Crystal record: Zr3Sc2Zn (P4/mmm)

Zr3Sc2Zn was derived from Zr3Ti2Zn (P4/mmm) by replacing Ti by Sc.

Method
Structure relaxed by r2SCAN in a DFT program. Relaxed separately: the hybrid HSE06, PBEsol and the machine-learned potential PET-OMAD-S.

Computing times, on virtual CPUs of a shared AMD EPYC server
Method | k-points | One run
r2SCAN | 12×12×3 | 44 s on 1 CPU
PBEsol | 12×12×3 | 31 s on 1 CPU
r2SCAN+D3(BJ)-ATM | 12×12×3 | 45 s on 1 CPU
HSE06 | 10×10×3 | 39 s on 4 CPUs
PET-OMAD-S | n/a | under 1 s on 1 CPU
One run is the wall time to compute the 6-atom cell from scratch, at fixed geometry with those k-points, plus any analysis of its bands, orbitals and charges, which differs between methods.

HSE06 tends to make a metal's bands too wide and its moments too large, so a GGA is often nearer to measurement. The density of states is a broadened average over interpolated bands, and can be 20% or more from the value at the Fermi level itself.

Properties
Property | r2SCAN | HSE06 | PBEsol | PET-OMAD-S
Formation energy (eV/atom) | −0.066 | −0.038 | −0.074 | −0.076
Volume per atom (Å³) | 21.98 | 22.18 | 21.00 | 21.04
Bulk modulus (GPa) | n/a | 81 | 84 | 73
Density of states at E_F (states/eV per atom) | 1.18 | 0.95 | 1.13 | n/a
Shear modulus (GPa) | n/a | 37 | 35 | 32
Debye temperature from elasticity (K) | n/a | 310 | 302 | 288
Highest phonon at Γ (cm⁻¹) | 182 | n/a | 190 | 179

It has no band gap in r2SCAN, and the states at the Fermi level are mainly Zr d and Sc d. It has none in HSE06 either.

Stability
At 0 K, r2SCAN finds no imaginary vibration at the zone centre.

Structure
data_Zr3Sc2Zn
_symmetry_space_group_name_H-M 'P4/mmm'
_symmetry_Int_Tables_number 123
_cell_length_a 3.192
_cell_length_b 3.192
_cell_length_c 12.938
_cell_angle_alpha 90
_cell_angle_beta 90
_cell_angle_gamma 90
loop_
_atom_site_label
_atom_site_fract_x
_atom_site_fract_y
_atom_site_fract_z
Sc1 0.5 0.5 0.1809
Zn1 0.5 0.5 0.5
Zr1 0 0 0
Zr2 0 0 0.3569